CrMn5GaGe (Amm2)

The starting structure is that of Mn3Ge (P6_3/mmc), with 1/2 of the Ge replaced by Ga and 1/6 of the Mn replaced by Cr in one ordered arrangement.

Method
Structure relaxed by PBEsol in the program VASP. Relaxed separately: the machine-learned potential MACE-MPA-0.

Computing times, on virtual CPUs of a shared server
Method | k-points | Work | Runs | Total CPU time
PBEsol (VASP) | 9×8×8 | 4 cells of 8 atoms, relaxed | 27 | 9.9 h
SCAN (VASP) | 9×8×8 | 2 cells of 8 atoms, fixed geometry | 19 | 4 h
MACE-MPA-0 | n/a | 4 cells of 8 atoms, relaxed, some with phonons and elastic constants | 109 | 1.3 min
This crystal was computed as one of a series. A total includes any relaxation, mostly from another method's geometry, and further runs for band edges, spin states, other properties or references, whose cells and meshes can differ.

The formation energy's elemental references include antiferromagnetic fcc Mn. The spins were started parallel, and another order may lie lower. The k-mesh alone can make changes of about 3% in the density of states, so its trend here is hardly resolved.

Structure
{"space_group": "Amm2 (No. 38)", "abc_angstrom": [4.113, 5.18, 8.687], "angles": [90, 90, 90], "sites": [["Cr", "2a", 0, 0, 0.154], ["Mn", "4d", 0, 0.2603, 0.4142], ["Mn", "4e", 0.5, 0.2417, 0.0847], ["Mn", "2b", 0.5, 0, 0.8459], ["Ga", "2b", 0.5, 0, 0.3389], ["Ge", "2a", 0, 0, 0.6633]]}

Stability
At 0 K, MACE-MPA-0 finds no imaginary vibration in a supercell of 64 atoms.

Properties
Formation energy (eV/atom): MACE-MPA-0 gives −0.082
Volume per atom (Å³): MACE-MPA-0 gives 12.31
Bulk modulus (GPa): MACE-MPA-0 gives 103